Relaxed structures: SmNbO4

Films of SmNbO4 with (010) faces were cut to different thicknesses. Each has the bulk's composition, and bare surfaces. The in-plane lattice was held at the bulk's, and all atoms relaxed.

SmNbO4 (C2/c), spin-polarized, relaxed in PBEsol:
{"group": "C2/c", "cell": {"a": 7.087, "b": 11.029, "c": 5.095, "beta": 130.72}, "sites": [["Nb", "4e", 0, 0.3966, 0.25], ["O", "8f", 0.156, 0.2895, 0.1639], ["O", "8f", 0.239, 0.4699, 0.7027], ["Sm", "4e", 0, 0.1291, 0.75]]}

SmNbO4 (C2/c), spin-polarized, relaxed in r2SCAN:
{"group": "C2/c", "cell": {"a": 7.183, "b": 11.161, "c": 5.13, "beta": 131.32}, "sites": [["Nb", "4e", 0, 0.3947, 0.25], ["O", "8f", 0.1549, 0.2909, 0.1618], ["O", "8f", 0.2404, 0.4687, 0.6966], ["Sm", "4e", 0, 0.1301, 0.75]]}

The (010) surface of SmNbO4 (C2/c), 5.5 Å film, spin-polarized, relaxed in PBEsol:
12
Lattice="5.3916 -0.0004 0 -0.4454 5.0749 0 0 0 17.8513" pbc="T T F"
O 3.835 0.355 6.592
O 1.334 2.182 6.592
Nb 2.584 1.269 7.554
Sm -0.334 3.806 7.558
O 3.513 2.585 8.557
O 1.21 5.027 8.557
O 0.818 2.585 9.295
O 3.906 5.027 9.295
Nb -0.111 1.269 10.298
Sm 2.362 3.806 10.293
O 1.139 0.355 11.259
O 4.03 2.182 11.259

The (010) surface of SmNbO4 (C2/c), 5.5 Å film, spin-polarized, relaxed in r2SCAN:
12
Lattice="5.394 0.0454 0 -0.4025 5.1366 0 0 0 17.8513" pbc="T T F"
O 3.85 0.387 6.589
O 1.342 2.227 6.589
Nb 2.596 1.307 7.544
Sm -0.302 3.852 7.549
O 3.531 2.643 8.524
O 1.26 5.107 8.524
O 0.834 2.621 9.328
O 3.957 5.13 9.328
Nb -0.101 1.284 10.307
Sm 2.395 3.875 10.302
O 1.153 0.364 11.262
O 4.039 2.25 11.262
